Relaxed structures: KClF2

In KClF2, a fraction x of the Cl atoms was replaced by Br. Every composition used one cell of 12 atoms with 3 of these sites, and the atoms and the lattice relaxed.

KClF2 (C2/m), relaxed in HSE06 (doubtful: it relaxed to a cell whose proportions differ from the given one's by over 8%):
{"group": "C2/m", "cell": {"a": 7.521, "b": 4.335, "c": 6.069, "beta": 108.97}, "sites": [["Cl", "2d", 0, 0.5, 0.5], ["F", "4i", 0.1205, 0.5, 0.8185], ["K", "2a", 0, 0, 0]]}

K3BrCl2F6 (C2/m), relaxed in PBEsol:
{"group": "C2/m", "cell": {"a": 7.497, "b": 12.918, "c": 5.786, "beta": 104.2}, "sites": [["Br", "2d", 0, 0.5, 0.5], ["Cl", "4h", 0, 0.167, 0.5], ["F", "4i", 0.1401, 0.5, 0.8365], ["F", "8j", 0.1344, 0.167, 0.8181], ["K", "2a", 0, 0, 0], ["K", "4g", 0, 0.3319, 0]]}

K3BrCl2F6 (C2/m), relaxed in r2SCAN:
{"group": "C2/m", "cell": {"a": 7.424, "b": 13.036, "c": 5.441, "beta": 98.57}, "sites": [["Br", "2d", 0, 0.5, 0.5], ["Cl", "4h", 0, 0.1666, 0.5], ["F", "4i", 0.1506, 0.5, 0.8307], ["F", "8j", 0.1471, 0.1667, 0.8111], ["K", "2a", 0, 0, 0], ["K", "4g", 0, 0.3312, 0]]}

K3BrCl2F6 (C2/m), relaxed in HSE06:
{"group": "C2/m", "cell": {"a": 7.507, "b": 13.003, "c": 6.159, "beta": 108.48}, "sites": [["Br", "2d", 0, 0.5, 0.5], ["Cl", "4h", 0, 0.1672, 0.5], ["F", "4i", 0.1256, 0.5, 0.8314], ["F", "8j", 0.1186, 0.1672, 0.8134], ["K", "2a", 0, 0, 0], ["K", "4g", 0, 0.3321, 0]]}

K3Br2ClF6 (C2/m), relaxed in PBEsol:
{"group": "C2/m", "cell": {"a": 7.452, "b": 12.912, "c": 5.916, "beta": 104.14}, "sites": [["Br", "4h", 0, 0.3336, 0.5], ["Cl", "2c", 0, 0, 0.5], ["F", "4i", 0.1307, 0, 0.8133], ["F", "8j", 0.1371, 0.3337, 0.831], ["K", "2b", 0, 0.5, 0], ["K", "4g", 0, 0.1653, 0]]}

K3Br2ClF6 (C2/m), relaxed in r2SCAN:
{"group": "C2/m", "cell": {"a": 7.379, "b": 13.054, "c": 5.572, "beta": 98.5}, "sites": [["Br", "4h", 0, 0.3331, 0.5], ["Cl", "2c", 0, 0, 0.5], ["F", "4i", 0.1443, 0, 0.8068], ["F", "8j", 0.1485, 0.3334, 0.8253], ["K", "2b", 0, 0.5, 0], ["K", "4g", 0, 0.1648, 0]]}

K3Br2ClF6 (C2/m), relaxed in HSE06:
{"group": "C2/m", "cell": {"a": 7.497, "b": 13.004, "c": 6.267, "beta": 108.45}, "sites": [["Br", "4h", 0, 0.3338, 0.5], ["Cl", "2c", 0, 0, 0.5], ["F", "4i", 0.1151, 0, 0.8091], ["F", "8j", 0.1227, 0.3339, 0.8267], ["K", "2b", 0, 0.5, 0], ["K", "4g", 0, 0.1655, 0]]}

KBrF2 (C2/m), relaxed in PBEsol:
{"group": "C2/m", "cell": {"a": 7.408, "b": 4.303, "c": 6.004, "beta": 103.43}, "sites": [["Br", "2d", 0, 0.5, 0.5], ["F", "4i", 0.1357, 0.5, 0.8252], ["K", "2a", 0, 0, 0]]}

KBrF2 (C2/m), relaxed in r2SCAN:
{"group": "C2/m", "cell": {"a": 7.33, "b": 4.358, "c": 5.677, "beta": 98.06}, "sites": [["Br", "2d", 0, 0.5, 0.5], ["F", "4i", 0.1469, 0.5, 0.8199], ["K", "2a", 0, 0, 0]]}

KBrF2 (C2/m), relaxed in HSE06:
{"group": "C2/m", "cell": {"a": 7.484, "b": 4.335, "c": 6.38, "beta": 108.59}, "sites": [["Br", "2d", 0, 0.5, 0.5], ["F", "4i", 0.1193, 0.5, 0.8222], ["K", "2a", 0, 0, 0]]}
